Ni2CuGe4 (R-3m)

The starting structure is a calculated one from the Alexandria database (agm002296424).

VASP relaxed the cell in r2SCAN, with PBE PAW potentials (Ni, Cu, Ge_d), a 500 eV cutoff, Gaussian smearing of 0.1 eV. A copy was also relaxed with PBEsol (Quantum ESPRESSO) and the machine-learned potential SevenNet-0.

Computing times, on virtual CPUs of a shared Intel Xeon server
Method | k-points | One run
r2SCAN (VASP) | 11×11×11 | not given
PBEsol (Quantum ESPRESSO) | 11×11×11 | 3.5 min on 8 CPUs
SevenNet-0 | n/a | under 1 s on 1 CPU
One run is the wall time to compute the 7-atom cell from scratch, at fixed geometry with those k-points, plus any analysis of its bands, orbitals and charges, which differs between methods.

The properties listed below are for a state with no moment on Ni. The density of states is a broadened average over interpolated bands, and can be 20% or more from the value at the Fermi level itself.

The crystal is trigonal (R-3m). Its primitive cell in POSCAR format:
Ni2CuGe4
1.0
-3.8284 0 0
1.9142 -3.3155 0
1.9142 1.1052 8.1384
Ni Cu Ge
2 1 4
Direct
0.1978 0.0989 0.2967
0.8022 0.9011 0.7033
0 0 0
0.3988 0.1994 0.5982
0.6012 0.8006 0.4018
0.7749 0.3874 0.1623
0.2251 0.6126 0.8377

Method | Formation energy (eV/atom) | Volume per atom (Å³) | Bulk modulus (GPa) | Density of states at E_F (states/eV per atom)
r2SCAN | −0.102 | 14.76 | n/a | 0.34
PBEsol | −0.185 | 14.61 | n/a | 0.37
SevenNet-0 | −0.176 | 15.27 | 102 | n/a

It has no band gap in r2SCAN, and the states at the Fermi level are mainly Ni d and Ge p.

At 0 K, SevenNet-0 finds no imaginary vibration in a supercell of 28 atoms.